Relaxed structures: NaNO2

A uniaxial stress strained NaNO2 along [001]. Positive strain is tensile. The atoms and the rest of the lattice relaxed, so that the only stress is the imposed one.

NaNO2 (Imm2), relaxed in BLYP+D3(BJ) (SIESTA):
{"group": "Imm2", "cell": {"a": 3.461, "b": 5.43, "c": 5.477}, "sites": [["N", "2a", 0, 0, 0.1271], ["Na", "2a", 0, 0, 0.5898], ["O", "4d", 0, 0.1997, 0.9971]]}

NaNO2 (Imm2), -1.6% uniaxial strain along [001], relaxed in PBEsol (VASP):
{"group": "Imm2", "cell": {"a": 3.564, "b": 5.429, "c": 5.433}, "sites": [["N", "2a", 0, 0, 0.1259], ["Na", "2a", 0, 0, 0.5858], ["O", "4d", 0, 0.1962, 0.9997]]}

NaNO2 (Imm2), -1.6% uniaxial strain along [001], relaxed in BLYP+D3(BJ) (SIESTA):
{"group": "Imm2", "cell": {"a": 3.472, "b": 5.443, "c": 5.389}, "sites": [["N", "2a", 0, 0, 0.1285], ["Na", "2a", 0, 0, 0.5891], ["O", "4d", 0, 0.1994, 0.9967]]}

NaNO2 (Imm2), -0.8% uniaxial strain along [001], relaxed in PBEsol (VASP):
{"group": "Imm2", "cell": {"a": 3.556, "b": 5.423, "c": 5.477}, "sites": [["N", "2a", 0, 0, 0.1252], ["Na", "2a", 0, 0, 0.5859], ["O", "4d", 0, 0.1963, 0]]}

NaNO2 (Imm2), -0.8% uniaxial strain along [001], relaxed in BLYP+D3(BJ) (SIESTA):
{"group": "Imm2", "cell": {"a": 3.467, "b": 5.436, "c": 5.433}, "sites": [["N", "2a", 0, 0, 0.1278], ["Na", "2a", 0, 0, 0.5895], ["O", "4d", 0, 0.1995, 0.9969]]}

NaNO2 (Imm2), +0.8% uniaxial strain along [001], relaxed in PBEsol (VASP):
{"group": "Imm2", "cell": {"a": 3.54, "b": 5.412, "c": 5.566}, "sites": [["N", "2a", 0, 0, 0.1239], ["Na", "2a", 0, 0, 0.5863], ["O", "4d", 0, 0.1966, 0.0004]]}

NaNO2 (Imm2), +0.8% uniaxial strain along [001], relaxed in BLYP+D3(BJ) (SIESTA):
{"group": "Imm2", "cell": {"a": 3.455, "b": 5.423, "c": 5.52}, "sites": [["N", "2a", 0, 0, 0.1263], ["Na", "2a", 0, 0, 0.5903], ["O", "4d", 0, 0.1999, 0.9972]]}

NaNO2 (Imm2), +1.6% uniaxial strain along [001], relaxed in PBEsol (VASP):
{"group": "Imm2", "cell": {"a": 3.533, "b": 5.407, "c": 5.61}, "sites": [["N", "2a", 0, 0, 0.1232], ["Na", "2a", 0, 0, 0.5866], ["O", "4d", 0, 0.1968, 0.0006]]}

NaNO2 (Imm2), +1.6% uniaxial strain along [001], relaxed in BLYP+D3(BJ) (SIESTA):
{"group": "Imm2", "cell": {"a": 3.45, "b": 5.416, "c": 5.564}, "sites": [["N", "2a", 0, 0, 0.1256], ["Na", "2a", 0, 0, 0.5909], ["O", "4d", 0, 0.2001, 0.9973]]}

NaNO2 (Imm2), +1.6% uniaxial strain along [001], other dimensions held, relaxed in PBEsol (VASP):
{"group": "Imm2", "cell": {"a": 3.547, "b": 5.418, "c": 5.61}, "sites": [["N", "2a", 0, 0, 0.1233], ["Na", "2a", 0, 0, 0.5864], ["O", "4d", 0, 0.1964, 0.0007]]}

NaNO2 (Imm2), +1.6% uniaxial strain along [001], other dimensions held, relaxed in BLYP+D3(BJ) (SIESTA):
{"group": "Imm2", "cell": {"a": 3.462, "b": 5.43, "c": 5.564}, "sites": [["N", "2a", 0, 0, 0.1256], ["Na", "2a", 0, 0, 0.5906], ["O", "4d", 0, 0.1997, 0.9974]]}
